Relaxed structures: MgZn3O4

A uniaxial stress strained MgZn3O4 along [010]. Positive strain is tensile. Indices refer to the conventional cell of the ordered crystal (Amm2). On the tetragonal axes of the simpler crystal in which Mg and Zn aren't told apart, [010] is of the type <110>. The atoms and the rest of the lattice relaxed, so that the only stress is the imposed one.

MgZn3O4 (Amm2), -1% uniaxial strain along [010], relaxed in PBE (VASP):
{"group": "Amm2", "cell": {"a": 3.308, "b": 7.849, "c": 7.916}, "sites": [["Mg", "2b", 0.5, 0, 0.1811], ["O", "2a", 0, 0, 0.3145], ["O", "2a", 0, 0, 0.684], ["O", "4e", 0.5, 0.1824, 0.0032], ["Zn", "2b", 0.5, 0, 0.8185], ["Zn", "4d", 0, 0.1809, 0.4977]]}

MgZn3O4 (Amm2), -1% uniaxial strain along [010], relaxed in WC (SIESTA):
{"group": "Amm2", "cell": {"a": 3.299, "b": 7.663, "c": 7.78}, "sites": [["Mg", "2b", 0.5, 0, 0.1828], ["O", "2a", 0, 0, 0.3157], ["O", "2a", 0, 0, 0.6858], ["O", "4e", 0.5, 0.1845, 0.0009], ["Zn", "2b", 0.5, 0, 0.8169], ["Zn", "4d", 0, 0.1819, 0.4985]]}

MgZn3O4 (Amm2), -2% uniaxial strain along [010], relaxed in PBE (VASP):
{"group": "Amm2", "cell": {"a": 3.322, "b": 7.77, "c": 7.93}, "sites": [["Mg", "2b", 0.5, 0, 0.1815], ["O", "2a", 0, 0, 0.3136], ["O", "2a", 0, 0, 0.685], ["O", "4e", 0.5, 0.1831, 0.0032], ["Zn", "2b", 0.5, 0, 0.8181], ["Zn", "4d", 0, 0.1812, 0.4977]]}

MgZn3O4 (Amm2), -2% uniaxial strain along [010], relaxed in WC (SIESTA):
{"group": "Amm2", "cell": {"a": 3.315, "b": 7.585, "c": 7.784}, "sites": [["Mg", "2b", 0.5, 0, 0.1834], ["O", "2a", 0, 0, 0.3147], ["O", "2a", 0, 0, 0.6869], ["O", "4e", 0.5, 0.1853, 0.0009], ["Zn", "2b", 0.5, 0, 0.8162], ["Zn", "4d", 0, 0.1826, 0.4985]]}

MgZn3O4 (Amm2), -3% uniaxial strain along [010], relaxed in PBE (VASP):
{"group": "Amm2", "cell": {"a": 3.336, "b": 7.69, "c": 7.941}, "sites": [["Mg", "2b", 0.5, 0, 0.182], ["O", "2a", 0, 0, 0.3126], ["O", "2a", 0, 0, 0.686], ["O", "4e", 0.5, 0.1838, 0.0032], ["Zn", "2b", 0.5, 0, 0.8176], ["Zn", "4d", 0, 0.1816, 0.4977]]}

MgZn3O4 (Amm2), -3% uniaxial strain along [010], relaxed in WC (SIESTA):
{"group": "Amm2", "cell": {"a": 3.337, "b": 7.508, "c": 7.777}, "sites": [["Mg", "2b", 0.5, 0, 0.1842], ["O", "2a", 0, 0, 0.3135], ["O", "2a", 0, 0, 0.6882], ["O", "4e", 0.5, 0.1863, 0.0009], ["Zn", "2b", 0.5, 0, 0.8151], ["Zn", "4d", 0, 0.1833, 0.4986]]}

MgZn3O4 (Amm2), -3% uniaxial strain along [010], other dimensions held, relaxed in PBE (VASP):
{"group": "Amm2", "cell": {"a": 3.295, "b": 7.69, "c": 7.903}, "sites": [["Mg", "2b", 0.5, 0, 0.1816], ["O", "2a", 0, 0, 0.3132], ["O", "2a", 0, 0, 0.6852], ["O", "4e", 0.5, 0.183, 0.0034], ["Zn", "2b", 0.5, 0, 0.8181], ["Zn", "4d", 0, 0.1812, 0.4975]]}

MgZn3O4 (Amm2), -3% uniaxial strain along [010], other dimensions held, relaxed in WC (SIESTA):
{"group": "Amm2", "cell": {"a": 3.279, "b": 7.508, "c": 7.785}, "sites": [["Mg", "2b", 0.5, 0, 0.1832], ["O", "2a", 0, 0, 0.3145], ["O", "2a", 0, 0, 0.6867], ["O", "4e", 0.5, 0.1848, 0.001], ["Zn", "2b", 0.5, 0, 0.8161], ["Zn", "4d", 0, 0.182, 0.4988]]}
